Nb2TaVGe4Sb4 (I4mm)

Nb2TaVGe4Sb4 was derived from NbVGe2Sb2 (P4mm) by replacing 50% of the V by Ta in an ordered pattern.

The geometry is from r2SCAN (VASP, 500 eV cutoff) under symmetry constraints. Single-point runs followed with the hybrid HSE06 (VASP). Values from PBEsol (GPAW) and the machine-learned potential PET-OMat-S follow a separate relaxation.

Computing times, on virtual CPUs of a shared Intel Xeon server
Method | k-points | One run
r2SCAN (VASP) | 6×6×6 | not given
r2SCAN (GPAW) | 6×6×6 | 14 min on 8 CPUs
PBEsol (GPAW) | 6×6×6 | 4.8 min on 8 CPUs
MGGAC (VASP) | 6×6×6 | not given
LAK (VASP) | 6×6×6 | not given
HSE06 (VASP) | 6×6×6 | not given
PET-OMat-S | n/a | under 1 s on 1 CPU
PBEsol+DMFT (w2dynamics) | 8×8×8 | not given
One run is the wall time to compute the 12-atom cell from scratch, at fixed geometry with those k-points, plus any analysis of its bands, orbitals and charges, which differs between methods. HSE06 (VASP) takes its exact exchange from every second k-point along each axis. DMFT's k-points and times are for primitive cells, which can have fewer atoms, and one run covers its bands and all the iterations of its loop.

HSE06 tends to make a metal's bands too wide and its moments too large, so a GGA is often nearer to measurement. The density of states is a broadened average over interpolated bands, and can be 20% or more from the value at the Fermi level itself.

The crystal is tetragonal (I4mm). Its primitive cell in extended XYZ format, in Å:
12
Lattice="-3.7126 3.7126 0 -3.7126 -3.7126 0 3.7126 0 8.1385" pbc="T T T"
Ta -1.856 -1.856 3.994
V -1.856 1.856 3.972
Ge -5.569 -0.016 2.024
Ge -1.856 0.016 2.024
Ge -3.729 -1.856 2.024
Ge -3.696 1.856 2.024
Nb -3.713 0 8.135
Nb 0 0 8.135
Sb 0 0 5.102
Sb -3.713 0 5.102
Sb -1.856 -1.856 6.984
Sb -1.856 1.856 6.941

Method | Formation energy (eV/atom) | Volume per atom (Å³) | Bulk modulus (GPa) | Density of states within 0.4 eV of E_F (states/eV per atom)
r2SCAN | −0.274 | 18.70 | n/a | 0.27
HSE06 | n/a | n/a | n/a | 0.18
PBEsol | −0.337 | 18.27 | n/a | 0.31
PET-OMat-S | −0.249 | 19.06 | 118 | n/a

It has no band gap in r2SCAN, and the states at the Fermi level are mainly V d and Nb d. It has none in HSE06 either. Dynamical mean-field theory (PBEsol+DMFT in w2dynamics; U = 3 eV and J = 0.48 eV on Nb d; U = 4.9 eV and J = 0.64 eV on V d; a static U of 2 eV on Sb p) describes the paramagnet at 600 K. Such results depend on U and J, and some true Mott insulators stay metals. The paramagnet is a Fermi liquid. It has a mass enhancement of 1.1 and no large unscreened d moment.

At 0 K, PET-OMat-S finds no imaginary vibration in a supercell of 48 atoms. Its r2SCAN energy of mixing from NbVGe2Sb2 and NbTaGe2Sb2 in the P4mm structure is +5 meV/atom.